Relaxed structures: WO3

In WO3, one W atom in 8 was replaced by Ni or Re. All runs used one cell of 32 atoms, in which the atoms and the lattice relaxed.

Ni substituting for W in WO3 (Pm-3m), 1 in 8, spin-polarized, relaxed in r2SCAN:
{"group": "Pm-3m", "cell": {"a": 7.564}, "sites": [["Ni", "1a", 0, 0, 0], ["O", "6e", 0, 0, 0.2507], ["O", "6f", 0.25, 0.5, 0.5], ["O", "12h", 0, 0.2509, 0.5], ["W", "1b", 0.5, 0.5, 0.5], ["W", "3c", 0, 0.5, 0.5], ["W", "3d", 0, 0, 0.5]]}

Ni substituting for W in WO3 (Pm-3m), 1 in 8, spin-polarized, relaxed in r2SCAN+rVV10:
{"group": "Pm-3m", "cell": {"a": 7.553}, "sites": [["Ni", "1a", 0, 0, 0], ["O", "6e", 0, 0, 0.2503], ["O", "6f", 0.25, 0.5, 0.5], ["O", "12h", 0, 0.2509, 0.5], ["W", "1b", 0.5, 0.5, 0.5], ["W", "3c", 0, 0.5, 0.5], ["W", "3d", 0, 0, 0.5]]}

Re substituting for W in WO3 (Pm-3m), 1 in 8, spin-polarized, relaxed in r2SCAN:
{"group": "Pm-3m", "cell": {"a": 7.58}, "sites": [["O", "6e", 0, 0, 0.2458], ["O", "6f", 0.2496, 0.5, 0.5], ["O", "12h", 0, 0.2491, 0.5], ["Re", "1a", 0, 0, 0], ["W", "1b", 0.5, 0.5, 0.5], ["W", "3c", 0, 0.5, 0.5], ["W", "3d", 0, 0, 0.5]]}

Re substituting for W in WO3 (Pm-3m), 1 in 8, spin-polarized, relaxed in PBEsol:
{"group": "Pm-3m", "cell": {"a": 7.585}, "sites": [["O", "6e", 0, 0, 0.246], ["O", "6f", 0.2496, 0.5, 0.5], ["O", "12h", 0, 0.2491, 0.5], ["Re", "1a", 0, 0, 0], ["W", "1b", 0.5, 0.5, 0.5], ["W", "3c", 0, 0.5, 0.5], ["W", "3d", 0, 0, 0.5]]}

Re substituting for W in WO3 (Pm-3m), 1 in 8, spin-polarized, relaxed in r2SCAN+rVV10:
{"group": "Pm-3m", "cell": {"a": 7.57}, "sites": [["O", "6e", 0, 0, 0.2459], ["O", "6f", 0.2496, 0.5, 0.5], ["O", "12h", 0, 0.2491, 0.5], ["Re", "1a", 0, 0, 0], ["W", "1b", 0.5, 0.5, 0.5], ["W", "3c", 0, 0.5, 0.5], ["W", "3d", 0, 0, 0.5]]}
